Relaxed structures: SnSi5

Hydrostatic pressure was applied to SnSi5. The atoms and the lattice relaxed at each pressure.

SnSi5 (I-4m2), relaxed in BEEF-vdW (VASP):
{"group": "I-4m2", "cell": {"a": 3.994, "c": 17.067}, "sites": [["Si", "2b", 0, 0, 0.5], ["Si", "4e", 0, 0, 0.155], ["Si", "4f", 0, 0.5, 0.5781], ["Sn", "2c", 0, 0.5, 0.25]]}

SnSi5 (I-4m2), relaxed in LDA (Quantum ESPRESSO):
{"group": "I-4m2", "cell": {"a": 3.939, "c": 16.768}, "sites": [["Si", "2b", 0, 0, 0.5], ["Si", "4e", 0, 0, 0.1557], ["Si", "4f", 0, 0.5, 0.5784], ["Sn", "2c", 0, 0.5, 0.25]]}

SnSi5 (I-4m2), relaxed in WC (SIESTA):
{"group": "I-4m2", "cell": {"a": 3.984, "c": 16.961}, "sites": [["Si", "2b", 0, 0, 0.5], ["Si", "4e", 0, 0, 0.1555], ["Si", "4f", 0, 0.5, 0.5783], ["Sn", "2c", 0, 0.5, 0.25]]}

SnSi5 (I-4m2), at 1.5 GPa, relaxed in r2SCAN (VASP):
{"group": "I-4m2", "cell": {"a": 3.948, "c": 16.843}, "sites": [["Si", "2b", 0, 0, 0.5], ["Si", "4e", 0, 0, 0.1555], ["Si", "4f", 0, 0.5, 0.5784], ["Sn", "2c", 0, 0.5, 0.25]]}

SnSi5 (I-4m2), at 1.5 GPa, relaxed in PBEsol (VASP):
{"group": "I-4m2", "cell": {"a": 3.943, "c": 16.79}, "sites": [["Si", "2b", 0, 0, 0.5], ["Si", "4e", 0, 0, 0.1555], ["Si", "4f", 0, 0.5, 0.5783], ["Sn", "2c", 0, 0.5, 0.25]]}

SnSi5 (I-4m2), at 1.5 GPa, relaxed in BEEF-vdW (VASP):
{"group": "I-4m2", "cell": {"a": 3.969, "c": 16.961}, "sites": [["Si", "2b", 0, 0, 0.5], ["Si", "4e", 0, 0, 0.1549], ["Si", "4f", 0, 0.5, 0.578], ["Sn", "2c", 0, 0.5, 0.25]]}

SnSi5 (I-4m2), at 1.5 GPa, relaxed in LDA (Quantum ESPRESSO):
{"group": "I-4m2", "cell": {"a": 3.917, "c": 16.672}, "sites": [["Si", "2b", 0, 0, 0.5], ["Si", "4e", 0, 0, 0.1556], ["Si", "4f", 0, 0.5, 0.5784], ["Sn", "2c", 0, 0.5, 0.25]]}

SnSi5 (I-4m2), at 1.5 GPa, relaxed in WC (SIESTA):
{"group": "I-4m2", "cell": {"a": 3.961, "c": 16.858}, "sites": [["Si", "2b", 0, 0, 0.5], ["Si", "4e", 0, 0, 0.1554], ["Si", "4f", 0, 0.5, 0.5783], ["Sn", "2c", 0, 0.5, 0.25]]}

SnSi5 (I-4m2), at 3 GPa, relaxed in r2SCAN (VASP):
{"group": "I-4m2", "cell": {"a": 3.927, "c": 16.754}, "sites": [["Si", "2b", 0, 0, 0.5], ["Si", "4e", 0, 0, 0.1555], ["Si", "4f", 0, 0.5, 0.5784], ["Sn", "2c", 0, 0.5, 0.25]]}

SnSi5 (I-4m2), at 3 GPa, relaxed in PBEsol (VASP):
{"group": "I-4m2", "cell": {"a": 3.922, "c": 16.697}, "sites": [["Si", "2b", 0, 0, 0.5], ["Si", "4e", 0, 0, 0.1554], ["Si", "4f", 0, 0.5, 0.5783], ["Sn", "2c", 0, 0.5, 0.25]]}

SnSi5 (I-4m2), at 3 GPa, relaxed in BEEF-vdW (VASP):
{"group": "I-4m2", "cell": {"a": 3.946, "c": 16.864}, "sites": [["Si", "2b", 0, 0, 0.5], ["Si", "4e", 0, 0, 0.1548], ["Si", "4f", 0, 0.5, 0.578], ["Sn", "2c", 0, 0.5, 0.25]]}

SnSi5 (I-4m2), at 3 GPa, relaxed in LDA (Quantum ESPRESSO):
{"group": "I-4m2", "cell": {"a": 3.897, "c": 16.582}, "sites": [["Si", "2b", 0, 0, 0.5], ["Si", "4e", 0, 0, 0.1555], ["Si", "4f", 0, 0.5, 0.5784], ["Sn", "2c", 0, 0.5, 0.25]]}

SnSi5 (I-4m2), at 3 GPa, relaxed in WC (SIESTA):
{"group": "I-4m2", "cell": {"a": 3.939, "c": 16.765}, "sites": [["Si", "2b", 0, 0, 0.5], ["Si", "4e", 0, 0, 0.1553], ["Si", "4f", 0, 0.5, 0.5782], ["Sn", "2c", 0, 0.5, 0.25]]}

SnSi5 (I-4m2), at 4.5 GPa, relaxed in r2SCAN (VASP):
{"group": "I-4m2", "cell": {"a": 3.908, "c": 16.67}, "sites": [["Si", "2b", 0, 0, 0.5], ["Si", "4e", 0, 0, 0.1554], ["Si", "4f", 0, 0.5, 0.5783], ["Sn", "2c", 0, 0.5, 0.25]]}

SnSi5 (I-4m2), at 4.5 GPa, relaxed in PBEsol (VASP):
{"group": "I-4m2", "cell": {"a": 3.902, "c": 16.61}, "sites": [["Si", "2b", 0, 0, 0.5], ["Si", "4e", 0, 0, 0.1554], ["Si", "4f", 0, 0.5, 0.5783], ["Sn", "2c", 0, 0.5, 0.25]]}

SnSi5 (I-4m2), at 4.5 GPa, relaxed in BEEF-vdW (VASP):
{"group": "I-4m2", "cell": {"a": 3.924, "c": 16.776}, "sites": [["Si", "2b", 0, 0, 0.5], ["Si", "4e", 0, 0, 0.1547], ["Si", "4f", 0, 0.5, 0.578], ["Sn", "2c", 0, 0.5, 0.25]]}

SnSi5 (I-4m2), at 4.5 GPa, relaxed in LDA (Quantum ESPRESSO):
{"group": "I-4m2", "cell": {"a": 3.877, "c": 16.499}, "sites": [["Si", "2b", 0, 0, 0.5], ["Si", "4e", 0, 0, 0.1555], ["Si", "4f", 0, 0.5, 0.5783], ["Sn", "2c", 0, 0.5, 0.25]]}

SnSi5 (I-4m2), at 4.5 GPa, relaxed in WC (SIESTA):
{"group": "I-4m2", "cell": {"a": 3.919, "c": 16.675}, "sites": [["Si", "2b", 0, 0, 0.5], ["Si", "4e", 0, 0, 0.1552], ["Si", "4f", 0, 0.5, 0.5782], ["Sn", "2c", 0, 0.5, 0.25]]}
